ScIrAl (P-62m)

This crystal was modelled from UIrAl (P-62m) by replacing U by Sc.

Method
The geometry is from PBEsol (VASP, 500 eV cutoff) under symmetry constraints. Single-point runs followed with the hybrid HSE06 (our DFT code). Values from the machine-learned potential PET-OMat-S and r2SCAN (our DFT code) follow a separate relaxation.

Computing times, on virtual CPUs of a shared AMD EPYC server
Method | k-points | One run
PBEsol (VASP) | 5×5×8 | not given
r2SCAN (our DFT code) | 5×5×8 | 22 s on 1 CPU
HSE06 (our DFT code) | 5×5×8 | 86 s on 6 CPUs
HISS (our DFT code) | 5×5×8 | 1.7 min on 6 CPUs
PET-OMat-S | n/a | under 1 s on 1 CPU
One run is the wall time to compute the 9-atom cell from scratch, at fixed geometry with those k-points, plus any analysis of its bands, orbitals and charges, which differs between methods.

HSE06 tends to make a metal's bands too wide and its moments too large, so a GGA is often nearer to measurement. The density of states is a broadened average over interpolated bands, and can be 20% or more from the value at the Fermi level itself.

Properties
Property | PBEsol | HSE06 | PET-OMat-S | r2SCAN
Formation energy (eV/atom) | −0.917 | n/a | −0.934 | −1.017
Volume per atom (Å³) | 16.83 | n/a | 17.32 | 17.06
Bulk modulus (GPa) | n/a | n/a | 134 | 147
Density of states at E_F (states/eV per atom) | 0.66 | 0.48 | n/a | 0.61
Shear modulus (GPa) | n/a | n/a | 25 | 31
Debye temperature from elasticity (K) | n/a | n/a | 223 | 249
Highest phonon at Γ (cm⁻¹) | n/a | n/a | 359 | 350

It has no band gap in PBEsol, and the states at the Fermi level are mainly Sc d and Ir d. It has none in HSE06 or HISS either.

Stability
At 0 K, r2SCAN finds no imaginary vibration at the zone centre.

Structure
The crystal is hexagonal (P-62m). Its primitive cell in extended XYZ format, in Å:
9
Lattice="6.8079 0 0 -3.4039 5.8958 0 0 0 3.7738" pbc="T T T"
Al -0.853 1.478 1.887
Al 1.707 0 1.887
Al 2.551 4.418 1.887
Ir 0 0 0
Ir 3.404 1.965 1.887
Ir 0 3.931 1.887
Sc -2.01 3.482 0
Sc 4.02 0 0
Sc 1.394 2.414 0